Relaxed structures: FeCo2Ni

The amount of Zn in FeCo2Ni was varied, by putting it in place of one Fe atom in cells of 32 and 16 atoms. In each cell the atoms and the lattice relaxed.

FeCo2Ni (P4/mmm), spin-polarized, relaxed in AM05 (VASP):
{"group": "P4/mmm", "cell": {"a": 3.47, "c": 3.491}, "sites": [["Co", "2e", 0, 0.5, 0.5], ["Fe", "1a", 0, 0, 0], ["Ni", "1c", 0.5, 0.5, 0]]}

Zn substituting for Fe in FeCo2Ni (P4/mmm), 12.5% Zn, spin-polarized, relaxed in PBEsol (Quantum ESPRESSO):
{"group": "I4/mmm", "cell": {"a": 9.826, "c": 7.037}, "sites": [["Co", "16k", 0.1249, 0.3751, 0.25], ["Co", "16m", 0.1261, 0.1261, 0.253], ["Fe", "2b", 0, 0, 0.5], ["Fe", "4c", 0, 0.5, 0], ["Fe", "8h", 0.2497, 0.2497, 0.5], ["Ni", "8i", 0, 0.2514, 0], ["Ni", "8j", 0, 0.2505, 0.5], ["Zn", "2a", 0, 0, 0]]}

Zn substituting for Fe in FeCo2Ni (P4/mmm), 25% Zn, spin-polarized, relaxed in PBEsol (Quantum ESPRESSO):
{"group": "I4/mmm", "cell": {"a": 6.935, "c": 7.089}, "sites": [["Co", "16n", 0, 0.2523, 0.252], ["Fe", "2b", 0, 0, 0.5], ["Fe", "4c", 0, 0.5, 0], ["Ni", "8h", 0.2489, 0.2489, 0.5], ["Zn", "2a", 0, 0, 0]]}

Zn substituting for Fe in FeCo2Ni (P4/mmm), 25% Zn, spin-polarized, relaxed in AM05 (VASP):
{"group": "I4/mmm", "cell": {"a": 6.929, "c": 7.059}, "sites": [["Co", "16n", 0, 0.2525, 0.2523], ["Fe", "2b", 0, 0, 0.5], ["Fe", "4c", 0, 0.5, 0], ["Ni", "8h", 0.2488, 0.2488, 0.5], ["Zn", "2a", 0, 0, 0]]}
